Relaxed structures from a DFT study of Sn on Ga's site in Ga2O3 (R-3c)

They can include metastable forms, forms that only their symmetry keeps from distorting, and reference structures, such as a clean host or a free molecule. Many lattices were held, and may come from another functional.

A supercell with the defect (31 Ga, 48 O and 1 Sn atoms, charge +1), relaxed in r2SCAN:
80
Lattice="-4.9964 -8.6539 0 -9.9927 0 0 -4.9964 -2.8846 -8.9768" pbc="T T T"
Ga -14.989 -8.653 -8.682
Ga -10.01 -8.614 -8.713
Ga -7.52 -4.362 -8.713
Ga -12.447 -4.331 -8.713
O -14.016 -10.097 -7.852
O -8.988 -10.03 -7.875
O -16.724 -8.773 -7.851
O -14.227 -7.089 -7.851
O -9.237 -7.072 -7.86
O -11.501 -5.772 -7.862
O -6.499 -5.765 -7.851
O -14.184 -4.508 -7.874
O -9.24 -4.46 -7.86
O -6.807 -2.766 -7.874
O -11.735 -8.795 -7.849
O -11.744 -2.744 -7.85
Ga -12.477 -7.207 -7.032
Ga -7.506 -7.202 -7.032
Ga -9.996 -2.898 -7.032
Sn -4.997 -2.885 -7.017
Ga -17.42 -10.052 -6.425
Ga -12.563 -10.06 -6.425
Ga -14.985 -5.85 -6.425
Ga -9.993 -5.769 -6.436
O -15.719 -10.228 -5.6
O -10.794 -10.221 -5.588
O -13.264 -8.502 -5.6
O -8.26 -8.527 -5.61
O -15.985 -7.236 -5.599
O -10.978 -7.212 -5.613
O -13.245 -5.895 -5.61
O -8.25 -5.903 -5.614
O -10.751 -4.197 -5.615
O -5.739 -4.24 -5.59
O -13.446 -2.85 -5.588
O -8.473 -2.89 -5.609
Ga -14.989 -8.654 -4.756
Ga -9.993 -8.638 -4.773
Ga -12.477 -4.335 -4.774
Ga -7.509 -4.336 -4.774
Ga -12.49 -7.208 -4.189
Ga -7.497 -7.212 -4.189
Ga -9.99 -2.886 -4.189
Ga -4.996 -2.883 -4.091
O -11.508 -8.653 -3.366
O -6.511 -8.652 -3.36
O -14.229 -7.341 -3.359
O -9.235 -7.339 -3.367
O -11.733 -5.636 -3.367
O -6.738 -5.638 -3.365
O -9.01 -4.328 -3.368
O -4.008 -4.332 -3.366
O -11.732 -3.012 -3.365
O -6.743 -3.015 -3.364
O -9.238 -1.311 -3.359
O -4.238 -1.302 -3.364
Ga -9.993 -5.769 -2.543
Ga -4.997 -5.778 -2.544
Ga -7.502 -1.437 -2.544
Ga -2.49 -1.438 -2.544
Ga -14.989 -8.654 -1.945
Ga -9.992 -8.648 -1.948
Ga -12.485 -4.33 -1.948
Ga -7.5 -4.33 -1.948
O -13.25 -8.781 -1.11
O -8.254 -8.79 -1.13
O -10.746 -7.081 -1.123
O -5.759 -7.088 -1.109
O -13.475 -5.765 -1.129
O -8.483 -5.766 -1.122
O -10.75 -4.465 -1.123
O -5.754 -4.454 -1.132
O -8.248 -2.757 -1.13
O -3.261 -2.76 -1.132
O -10.97 -1.443 -1.109
O -5.975 -1.444 -1.13
Ga -12.478 -7.199 -0.315
Ga -7.513 -7.208 -0.315
Ga -9.987 -2.903 -0.315
Ga -4.997 -2.885 -0.294

A supercell with the defect (63 Ga, 96 O and 1 Sn atoms, charge +1), relaxed in r2SCAN:
160
Lattice="9.9927 -5.7693 -4.4884 0 11.5386 -4.4884 9.9927 5.7693 4.4884" pbc="T T T"
Sn 9.993 5.769 -7.014
Ga 9.998 2.806 -6.431
Ga 7.424 7.247 -6.43
Ga 12.556 7.255 -6.43
O 9.001 1.421 -5.604
O 6.74 2.754 -5.611
O 11.734 2.761 -5.611
O 9.25 4.416 -5.588
O 14.23 4.461 -5.611
O 6.516 5.765 -5.611
O 11.536 5.802 -5.587
O 4.242 7.079 -5.612
O 9.192 7.089 -5.588
O 14.255 7.085 -5.604
O 6.722 8.803 -5.604
O 11.727 8.782 -5.611
O 9.007 10.093 -5.611
Ga 9.999 0 -4.775
Ga 7.478 4.318 -4.765
Ga 12.507 4.317 -4.765
Ga 4.993 8.649 -4.775
Ga 9.993 8.673 -4.765
Ga 14.986 8.659 -4.775
Ga 9.972 -2.845 -4.229
Ga 7.49 1.438 -4.188
Ga 12.492 1.44 -4.193
Ga 4.994 5.769 -4.193
Ga 14.995 5.768 -4.188
Ga 2.543 10.094 -4.229
Ga 7.492 10.102 -4.188
Ga 12.492 10.098 -4.193
Ga 17.463 10.059 -4.229
Ga 9.993 5.769 -4.082
O 10.996 -4.261 -3.387
O 8.248 -3.027 -3.361
O 5.755 -1.312 -3.366
O 10.748 -1.307 -3.369
O 8.479 -0.001 -3.364
O 13.474 0.002 -3.369
O 5.752 1.314 -3.367
O 10.751 1.314 -3.368
O 3.257 3.016 -3.368
O 8.252 3.014 -3.366
O 13.247 3.014 -3.365
O 5.98 4.329 -3.365
O 10.98 4.321 -3.359
O 15.972 4.324 -3.367
O 3.257 5.638 -3.369
O 8.245 5.638 -3.359
O 13.249 5.639 -3.366
O 0.761 7.331 -3.366
O 5.756 7.34 -3.368
O 10.754 7.349 -3.359
O 15.747 7.343 -3.364
O 3.487 8.653 -3.369
O 8.477 8.654 -3.366
O 13.472 8.653 -3.368
O 18.483 8.656 -3.361
O 0.805 9.915 -3.386
O 5.753 9.966 -3.364
O 10.752 9.965 -3.365
O 15.743 9.961 -3.369
O 3.248 11.678 -3.361
O 8.254 11.67 -3.367
O 13.247 11.668 -3.369
O 18.177 11.654 -3.387
Ga 7.495 -1.435 -2.541
Ga 12.487 -1.43 -2.543
Ga 4.995 2.886 -2.542
Ga 9.989 2.874 -2.53
Ga 14.988 2.882 -2.541
Ga 2.511 7.208 -2.542
Ga 7.488 7.219 -2.53
Ga 12.501 7.214 -2.53
Ga 17.48 7.208 -2.541
Ga 5.003 11.534 -2.541
Ga 9.995 11.539 -2.541
Ga 14.98 11.529 -2.543
Ga 5.002 0.001 -1.955
Ga 14.983 -0.001 -1.954
Ga 2.5 4.332 -1.954
Ga 17.483 4.332 -1.955
Ga 7.492 12.975 -1.955
Ga 12.494 12.977 -1.954
Ga 9.99 0 -1.944
Ga 7.491 4.324 -1.935
Ga 12.495 4.325 -1.935
Ga 4.998 8.656 -1.944
Ga 9.992 8.658 -1.935
Ga 14.99 8.651 -1.944
O 4.018 -1.442 -1.126
O 14.002 -1.445 -1.124
O 1.737 -0.124 -1.112
O 6.738 -0.128 -1.122
O 11.731 -0.132 -1.124
O 16.725 -0.134 -1.131
O 4.246 1.573 -1.125
O 9.234 1.572 -1.121
O 14.231 1.572 -1.124
O 19.224 1.566 -1.112
O 1.514 2.891 -1.131
O 6.512 2.883 -1.121
O 11.506 2.884 -1.121
O 16.499 2.891 -1.125
O 4.238 4.197 -1.124
O 9.236 4.198 -1.124
O 14.232 4.198 -1.121
O 19.225 4.201 -1.126
O 1.74 5.904 -1.124
O 6.737 5.901 -1.121
O 11.731 5.899 -1.124
O 16.727 5.899 -1.122
O 4.013 7.214 -1.124
O 9.011 7.21 -1.124
O 14.006 7.211 -1.121
O 6.737 8.524 -1.121
O 11.734 8.523 -1.121
O 9.233 10.227 -1.121
O 14.234 10.225 -1.124
O 6.513 11.536 -1.122
O 11.508 11.538 -1.124
O 9.231 12.844 -1.125
O 6.734 14.549 -1.126
O 11.739 14.552 -1.131
O 9.017 15.865 -1.112
Ga 7.495 1.441 -0.296
Ga 12.49 1.441 -0.299
Ga 17.466 1.448 -0.32
Ga 2.514 1.457 -0.32
Ga 4.995 5.77 -0.299
Ga 9.993 5.769 -0.295
Ga 14.99 5.77 -0.296
Ga 7.493 10.096 -0.296
Ga 12.492 10.096 -0.299
Ga 9.998 14.402 -0.32
Ga 5.006 2.888 0.293
Ga 9.994 2.882 0.298
Ga 14.981 2.891 0.293
Ga 7.492 7.212 0.298
Ga 12.492 7.214 0.298
Ga 9.991 11.529 0.293
O 5.979 1.441 1.122
O 10.976 1.441 1.12
O 15.961 1.444 1.122
O 3.263 2.763 1.122
O 8.253 2.756 1.124
O 13.247 2.754 1.119
O 5.754 4.459 1.119
O 10.748 4.458 1.123
O 8.479 5.771 1.123
O 13.472 5.77 1.124
O 5.753 7.082 1.12
O 10.751 7.079 1.123
O 8.253 8.782 1.124
O 10.977 10.095 1.119
O 8.252 11.409 1.122
Ga 7.493 4.329 1.934
Ga 12.49 4.325 1.934
Ga 9.995 8.654 1.934
Ga 9.993 5.769 2.53

A supercell with the defect (31 Ga, 48 O and 1 Sn atoms, charge +1), relaxed in HSE06:
80
Lattice="-4.9859 -8.6358 0 -9.9717 0 0 -4.9859 -2.8786 -8.9693" pbc="T T T"
Ga -14.958 -8.636 -8.67
Ga -9.99 -8.597 -8.701
Ga -7.504 -4.353 -8.702
Ga -12.422 -4.321 -8.702
O -8.974 -10.013 -7.869
O -9.217 -7.059 -7.854
O -11.479 -5.759 -7.855
O -14.155 -4.492 -7.868
O -9.219 -4.449 -7.854
O -6.786 -2.763 -7.868
O -13.989 -10.076 -7.845
O -16.688 -8.753 -7.844
O -11.71 -8.774 -7.843
O -14.196 -7.075 -7.844
O -6.488 -5.754 -7.845
O -11.717 -2.74 -7.844
Ga -12.451 -7.191 -7.031
Ga -7.491 -7.187 -7.031
Ga -9.974 -2.893 -7.031
Sn -4.986 -2.879 -7.008
Ga -17.382 -10.031 -6.417
Ga -12.537 -10.039 -6.417
Ga -14.954 -5.839 -6.417
Ga -9.972 -5.758 -6.426
O -15.688 -10.204 -5.595
O -10.77 -10.199 -5.587
O -13.237 -8.488 -5.595
O -8.244 -8.512 -5.606
O -15.949 -7.22 -5.594
O -10.953 -7.197 -5.609
O -13.22 -5.881 -5.606
O -8.234 -5.889 -5.61
O -10.73 -4.19 -5.61
O -5.728 -4.231 -5.589
O -8.453 -2.884 -5.605
O -13.418 -2.846 -5.587
Ga -14.958 -8.637 -4.756
Ga -9.972 -8.619 -4.774
Ga -12.451 -4.327 -4.774
Ga -7.493 -4.327 -4.774
Ga -12.464 -7.194 -4.182
Ga -7.481 -7.196 -4.182
Ga -9.97 -2.88 -4.182
Ga -4.986 -2.877 -4.079
O -11.486 -8.636 -3.364
O -6.5 -8.634 -3.358
O -14.198 -7.323 -3.357
O -9.215 -7.322 -3.365
O -11.707 -5.627 -3.365
O -6.722 -5.627 -3.363
O -8.993 -4.319 -3.366
O -4.003 -4.322 -3.363
O -11.707 -3.005 -3.363
O -6.727 -3.006 -3.362
O -9.217 -1.31 -3.357
O -4.228 -1.303 -3.361
Ga -9.972 -5.757 -2.546
Ga -4.987 -5.766 -2.547
Ga -7.487 -1.434 -2.547
Ga -2.484 -1.435 -2.547
Ga -14.958 -8.636 -1.939
Ga -9.972 -8.63 -1.942
Ga -12.459 -4.321 -1.942
Ga -7.484 -4.322 -1.942
O -13.223 -8.761 -1.11
O -8.239 -8.769 -1.129
O -10.725 -7.068 -1.122
O -5.748 -7.075 -1.11
O -13.445 -5.753 -1.129
O -8.463 -5.755 -1.121
O -10.728 -4.454 -1.122
O -5.743 -4.444 -1.13
O -8.233 -2.754 -1.13
O -3.255 -2.756 -1.13
O -10.945 -1.441 -1.109
O -5.961 -1.441 -1.129
Ga -12.453 -7.184 -0.32
Ga -7.496 -7.194 -0.32
Ga -9.967 -2.896 -0.319
Ga -4.986 -2.879 -0.297

A supercell with the defect (31 Ga, 48 O and 1 Sn atoms, charge +1), relaxed in PBEsol:
80
Lattice="-5.0039 -8.667 0 -10.0078 0 0 -5.0039 -2.889 -8.9679" pbc="T T T"
Ga -15.012 -8.667 -8.665
Ga -10.027 -8.626 -8.697
Ga -7.532 -4.37 -8.697
Ga -12.465 -4.337 -8.697
O -8.996 -10.041 -7.867
O -9.253 -7.08 -7.853
O -11.516 -5.781 -7.855
O -14.203 -4.521 -7.865
O -9.255 -4.468 -7.853
O -6.824 -2.768 -7.865
O -14.036 -10.112 -7.845
O -16.75 -8.787 -7.844
O -11.754 -8.809 -7.842
O -14.25 -7.097 -7.843
O -6.507 -5.775 -7.844
O -11.763 -2.746 -7.842
Ga -12.496 -7.218 -7.034
Ga -7.517 -7.213 -7.034
Ga -10.011 -2.903 -7.034
Sn -5.004 -2.889 -7.016
Ga -17.446 -10.067 -6.411
Ga -12.582 -10.076 -6.411
Ga -15.007 -5.86 -6.411
Ga -10.008 -5.778 -6.421
O -15.741 -10.246 -5.596
O -10.811 -10.239 -5.579
O -13.283 -8.515 -5.595
O -8.271 -8.538 -5.605
O -16.012 -7.247 -5.594
O -10.996 -7.223 -5.608
O -13.264 -5.908 -5.605
O -8.261 -5.914 -5.61
O -10.767 -4.202 -5.61
O -5.746 -4.248 -5.582
O -13.468 -2.853 -5.579
O -8.489 -2.894 -5.603
Ga -15.012 -8.668 -4.76
Ga -10.007 -8.65 -4.777
Ga -12.496 -4.343 -4.778
Ga -7.521 -4.342 -4.778
Ga -12.508 -7.22 -4.177
Ga -7.509 -7.222 -4.177
Ga -10.006 -2.891 -4.177
Ga -5.003 -2.887 -4.077
O -11.524 -8.666 -3.363
O -6.519 -8.665 -3.357
O -14.251 -7.353 -3.356
O -9.25 -7.351 -3.364
O -11.752 -5.643 -3.364
O -6.75 -5.644 -3.361
O -9.022 -4.335 -3.366
O -4.012 -4.338 -3.363
O -11.75 -3.019 -3.361
O -6.754 -3.021 -3.361
O -9.254 -1.311 -3.356
O -4.246 -1.302 -3.361
Ga -5.005 -5.787 -2.551
Ga -7.514 -1.439 -2.551
Ga -2.494 -1.44 -2.551
Ga -10.008 -5.778 -2.55
Ga -15.012 -8.667 -1.935
Ga -10.008 -8.661 -1.938
Ga -12.505 -4.337 -1.938
Ga -7.511 -4.337 -1.939
O -13.269 -8.796 -1.109
O -8.266 -8.805 -1.13
O -10.761 -7.09 -1.123
O -5.767 -7.098 -1.108
O -13.498 -5.774 -1.128
O -8.498 -5.775 -1.121
O -10.765 -4.475 -1.123
O -5.761 -4.463 -1.132
O -8.26 -2.761 -1.13
O -3.265 -2.763 -1.131
O -10.989 -1.446 -1.107
O -5.986 -1.447 -1.13
Ga -12.497 -7.21 -0.324
Ga -7.525 -7.219 -0.324
Ga -10.003 -2.908 -0.324
Ga -5.004 -2.89 -0.303
